Relaxed structures: YRh3C

In YRh3C, every Y atom was replaced by Dy, Er or Lu. Each began in the structure of YRh3C, and the atoms and the lattice relaxed within its symmetry.

DyRh3C (Pm-3m), spin-polarized, relaxed in PBEsol:
{"group": "Pm-3m", "cell": {"a": 4.12}, "sites": [["C", "1b", 0.5, 0.5, 0.5], ["Dy", "1a", 0, 0, 0], ["Rh", "3c", 0, 0.5, 0.5]]}

ErRh3C (Pm-3m), spin-polarized, relaxed in PBEsol:
{"group": "Pm-3m", "cell": {"a": 4.112}, "sites": [["C", "1b", 0.5, 0.5, 0.5], ["Er", "1a", 0, 0, 0], ["Rh", "3c", 0, 0.5, 0.5]]}

LuRh3C (Pm-3m), relaxed in PBEsol:
{"group": "Pm-3m", "cell": {"a": 4.094}, "sites": [["C", "1b", 0.5, 0.5, 0.5], ["Lu", "1a", 0, 0, 0], ["Rh", "3c", 0, 0.5, 0.5]]}
